Relaxed structures: HfZr3O8

In HfZr3O8, one Zr atom in 6 (site 1 of 2) was replaced by Sc, Y or Ta. All runs used one cell of 24 atoms, in which the atoms and the lattice relaxed.

Sc substituting for Zr (site 1 of 2) in HfZr3O8 (Amm2), 1 in 6, relaxed in PBE (Quantum ESPRESSO):
{"group": "Imm2", "cell": {"a": 7.261, "b": 7.262, "c": 10.44}, "sites": [["Hf", "2a", 0, 0, 0.5001], ["Hf", "2b", 0, 0.5, 0.9989], ["O", "4c", 0.2449, 0.5, 0.6545], ["O", "4c", 0.2456, 0, 0.652], ["O", "4c", 0.2487, 0, 0.4045], ["O", "4c", 0.249, 0.5, 0.4013], ["O", "4d", 0, 0.2453, 0.3477], ["O", "4d", 0, 0.2491, 0.596], ["O", "4d", 0, 0.253, 0.0983], ["O", "4d", 0, 0.2595, 0.8456], ["Sc", "2a", 0, 0, 0.0017], ["Zr", "2b", 0, 0.5, 0.4994], ["Zr", "8e", 0.2499, 0.25, 0.25]]}

Y substituting for Zr (site 1 of 2) in HfZr3O8 (Amm2), 1 in 6, relaxed in PBE (Quantum ESPRESSO):
{"group": "Imm2", "cell": {"a": 7.299, "b": 7.343, "c": 10.488}, "sites": [["Hf", "2a", 0, 0, 0.505], ["Hf", "2b", 0, 0.5, 0.4996], ["O", "4c", 0.2261, 0.5, 0.6517], ["O", "4c", 0.2269, 0, 0.3923], ["O", "4c", 0.243, 0, 0.905], ["O", "4c", 0.2491, 0, 0.6539], ["O", "4d", 0, 0.2312, 0.1077], ["O", "4d", 0, 0.2453, 0.5945], ["O", "4d", 0, 0.2546, 0.8454], ["O", "4d", 0, 0.2777, 0.3479], ["Y", "2b", 0, 0.5, 0.9992], ["Zr", "2a", 0, 0, 0], ["Zr", "8e", 0.2482, 0.2479, 0.2498]]}

Ta substituting for Zr (site 1 of 2) in HfZr3O8 (Amm2), 1 in 6, spin-polarized, relaxed in PBE (Quantum ESPRESSO):
{"group": "Imm2", "cell": {"a": 7.22, "b": 7.242, "c": 10.469}, "sites": [["Hf", "2a", 0, 0, 0.5015], ["Hf", "2b", 0, 0.5, 0.5011], ["O", "4c", 0.2365, 0.5, 0.6506], ["O", "4c", 0.2396, 0.5, 0.1521], ["O", "4c", 0.2403, 0, 0.9055], ["O", "4c", 0.2421, 0, 0.4008], ["O", "4d", 0, 0.2409, 0.0953], ["O", "4d", 0, 0.2443, 0.5982], ["O", "4d", 0, 0.2624, 0.8489], ["O", "4d", 0, 0.2652, 0.3479], ["Ta", "2a", 0, 0, 0.0009], ["Zr", "2b", 0, 0.5, 0.9984], ["Zr", "8e", 0.249, 0.2511, 0.7499]]}
